Relaxed structures: RbPb2I5

The amount of Se in RbPb2I5 was varied, by putting it in place of one I atom (4-fold site) in cells of 32 and 16 atoms. In each cell the atoms and the lattice relaxed.

Se substituting for I (4-fold site) in RbPb2I5 (I4/mcm), 5% Se, spin-polarized, relaxed in PBEsol (VASP):
32
Lattice="-2.1906 9.7698 0.0007 -10.0111 0.1203 -0.0014 0.0017 0.0012 12.4214" pbc="T T T"
Pb -4.217 7.269 1.129
I -6.323 1.258 1.158
I -9.661 3.965 1.157
Pb -6.796 4.085 2.963
I -3.7 4.49 2.986
I -7.043 7.198 2.984
I -2.411 0.396 3.11
Pb -9.33 0.96 3.08
I -11.313 7.614 3.11
I -6.418 1.174 4.997
I -9.723 3.854 4.997
Pb -4.171 7.325 5.158
Rb -3.069 2.482 6.193
I -6.107 4.936 6.177
Rb -9.138 7.402 6.193
I -2.195 9.764 6.192
Pb -8.072 2.514 7.287
I -2.482 6.022 7.414
I -5.797 8.709 7.412
I -0.896 2.272 9.268
Pb -2.864 8.938 9.289
I -9.793 9.484 9.267
I -5.147 2.685 9.389
I -8.51 5.41 9.387
Pb -5.405 5.805 9.566
Pb -7.873 2.758 11.316
I -2.539 5.918 11.271
I -5.884 8.631 11.27
Rb -2.919 2.371 12.408
Se -6.103 4.94 12.403
Rb -9.275 7.523 12.406
I -2.202 9.755 12.409

Se substituting for I (4-fold site) in RbPb2I5 (I4/mcm), 10% Se, spin-polarized, relaxed in PBEsol (VASP):
{"group": "I4/m", "cell": {"a": 8.685, "c": 15.975}, "sites": [["I", "2a", 0, 0, 0], ["I", "16i", 0.1463, 0.333, 0.3633], ["Pb", "8h", 0.1485, 0.6781, 0.5], ["Rb", "4e", 0, 0, 0.2367], ["Se", "2b", 0, 0, 0.5]]}
